Relaxed structures: SnSi7C2

In SnSi7C2, every Sn atom was replaced by Ge or Pb. Each began in the structure of SnSi7C2, and the atoms and the lattice relaxed within its symmetry.

SnSi7C2 (Imm2), unstable to distortion according to a learned potential, relaxed in rMS-RPBEl (VASP):
{"group": "Imm2", "cell": {"a": 3.051, "b": 20.576, "c": 4.908}, "sites": [["C", "4d", 0, 0.2849, 0.7275], ["Si", "2b", 0, 0.5, 0.6451], ["Si", "4d", 0, 0.124, 0.7136], ["Si", "4d", 0, 0.2196, 0.4537], ["Si", "4d", 0, 0.375, 0.5986], ["Sn", "2a", 0, 0, 0.6183]]}

SnSi7C2 (Imm2), unstable to distortion according to a learned potential, relaxed in HSE06 (our DFT code):
{"group": "Imm2", "cell": {"a": 3.043, "b": 20.493, "c": 4.903}, "sites": [["C", "4d", 0, 0.2845, 0.7289], ["Si", "2b", 0, 0.5, 0.646], ["Si", "4d", 0, 0.1241, 0.7136], ["Si", "4d", 0, 0.22, 0.4535], ["Si", "4d", 0, 0.374, 0.5966], ["Sn", "2a", 0, 0, 0.6188]]}

GeSi7C2 (Imm2), relaxed in PBEsol (our DFT code):
{"group": "Imm2", "cell": {"a": 3.442, "b": 18.382, "c": 4.899}, "sites": [["C", "4d", 0, 0.2878, 0.7406], ["Ge", "2a", 0, 0, 0.5505], ["Si", "2b", 0, 0.5, 0.7292], ["Si", "4d", 0, 0.1156, 0.7429], ["Si", "4d", 0, 0.2156, 0.4533], ["Si", "4d", 0, 0.3796, 0.5484]]}

GeSi7C2 (Imm2), relaxed in rMS-RPBEl (VASP):
{"group": "Imm2", "cell": {"a": 3.514, "b": 18.268, "c": 4.958}, "sites": [["C", "4d", 0, 0.2888, 0.2607], ["Ge", "2a", 0, 0, 0.4548], ["Si", "2b", 0, 0.5, 0.2599], ["Si", "4d", 0, 0.115, 0.2528], ["Si", "4d", 0, 0.2149, 0.5459], ["Si", "4d", 0, 0.3807, 0.4583]]}

GeSi7C2 (Imm2), relaxed in HSE06 (our DFT code):
{"group": "Imm2", "cell": {"a": 3.49, "b": 18.197, "c": 4.935}, "sites": [["C", "4d", 0, 0.2887, 0.74], ["Ge", "2a", 0, 0, 0.5434], ["Si", "2b", 0, 0.5, 0.7376], ["Si", "4d", 0, 0.1151, 0.7471], ["Si", "4d", 0, 0.2151, 0.4549], ["Si", "4d", 0, 0.3803, 0.5425]]}

PbSi7C2 (Imm2), unstable to distortion according to a learned potential, relaxed in optB88-vdW (VASP):
{"group": "Imm2", "cell": {"a": 3.123, "b": 20.961, "c": 5.01}, "sites": [["C", "4d", 0, 0.2835, 0.2653], ["Pb", "2a", 0, 0, 0.3867], ["Si", "2b", 0, 0.5, 0.3655], ["Si", "4d", 0, 0.128, 0.2807], ["Si", "4d", 0, 0.221, 0.5447], ["Si", "4d", 0, 0.3719, 0.4083]]}

PbSi7C2 (Imm2), unstable to distortion according to a learned potential, relaxed in rMS-RPBEl (VASP):
{"group": "Imm2", "cell": {"a": 3.09, "b": 20.728, "c": 4.952}, "sites": [["C", "4d", 0, 0.2845, 0.7314], ["Pb", "2a", 0, 0, 0.6111], ["Si", "2b", 0, 0.5, 0.6338], ["Si", "4d", 0, 0.1266, 0.7193], ["Si", "4d", 0, 0.2204, 0.4545], ["Si", "4d", 0, 0.374, 0.5974]]}

PbSi7C2 (Imm2), unstable to distortion according to a learned potential, relaxed in HSE06 (our DFT code):
{"group": "Imm2", "cell": {"a": 3.076, "b": 20.649, "c": 4.953}, "sites": [["C", "4d", 0, 0.284, 0.7322], ["Pb", "2a", 0, 0, 0.6125], ["Si", "2b", 0, 0.5, 0.636], ["Si", "4d", 0, 0.1268, 0.7187], ["Si", "4d", 0, 0.2208, 0.454], ["Si", "4d", 0, 0.3729, 0.5958]]}

GeSi7C2 (Imm2), held on the lattice of SnSi7C2, relaxed in PBEsol (our DFT code):
{"group": "Imm2", "cell": {"a": 3.027, "b": 20.587, "c": 4.864}, "sites": [["C", "4d", 0, 0.2855, 0.2743], ["Ge", "2a", 0, 0, 0.3993], ["Si", "2b", 0, 0.5, 0.3246], ["Si", "4d", 0, 0.1178, 0.2952], ["Si", "4d", 0, 0.2184, 0.5436], ["Si", "4d", 0, 0.3763, 0.3998]]}

GeSi7C2 (Imm2), held on the lattice of SnSi7C2, relaxed in rMS-RPBEl (VASP):
{"group": "Imm2", "cell": {"a": 3.052, "b": 20.577, "c": 4.907}, "sites": [["C", "4d", 0, 0.2855, 0.2731], ["Ge", "2a", 0, 0, 0.408], ["Si", "2b", 0, 0.5, 0.3183], ["Si", "4d", 0, 0.1173, 0.2912], ["Si", "4d", 0, 0.2174, 0.5425], ["Si", "4d", 0, 0.3765, 0.405]]}

GeSi7C2 (Imm2), held on the lattice of SnSi7C2, relaxed in HSE06 (our DFT code):
{"group": "Imm2", "cell": {"a": 3.044, "b": 20.498, "c": 4.9}, "sites": [["C", "4d", 0, 0.2851, 0.7285], ["Ge", "2a", 0, 0, 0.5881], ["Si", "2b", 0, 0.5, 0.6831], ["Si", "4d", 0, 0.1173, 0.7098], ["Si", "4d", 0, 0.2178, 0.4577], ["Si", "4d", 0, 0.3756, 0.5935]]}
